Relaxed structures: WS2

The crystal structure of WS2 was changed from trigonal prismatic (2H) to R3m, octahedral (1T) or pyrite. The composition was held, and the atoms and the lattice relaxed within each structure's symmetry.

WS2 (R3m), relaxed in vdW-DF2 (SIESTA):
{"group": "R3m", "cell": {"a": 3.295, "c": 19.193}, "sites": [["S", "3a", 0, 0, 0.583], ["S", "3a", 0, 0, 0.749], ["W", "3a", 0, 0, 0.9993]]}

WS2 (P-3m1), unstable to distortion according to a learned potential, relaxed in r2SCAN+rVV10 (VASP):
{"group": "P-3m1", "cell": {"a": 3.229, "c": 6.014}, "sites": [["S", "2d", "1/3", "2/3", 0.2563], ["W", "1a", 0, 0, 0]]}

WS2 (P-3m1), unstable to distortion according to a learned potential, relaxed in vdW-DF2 (SIESTA):
{"group": "P-3m1", "cell": {"a": 3.39, "c": 6.12}, "sites": [["S", "2d", "1/3", "2/3", 0.2516], ["W", "1a", 0, 0, 0]]}

WS2 (Pa-3), unstable to distortion according to a learned potential, relaxed in r2SCAN+rVV10 (VASP):
{"group": "Pa-3", "cell": {"a": 5.886}, "sites": [["S", "8c", 0.1427, 0.6427, 0.8573], ["W", "4a", 0, 0, 0]]}

WS2 (Pa-3), unstable to distortion according to a learned potential, relaxed in vdW-DF2 (SIESTA):
{"group": "Pa-3", "cell": {"a": 6.089}, "sites": [["S", "8c", 0.1437, 0.6437, 0.8563], ["W", "4a", 0, 0, 0]]}
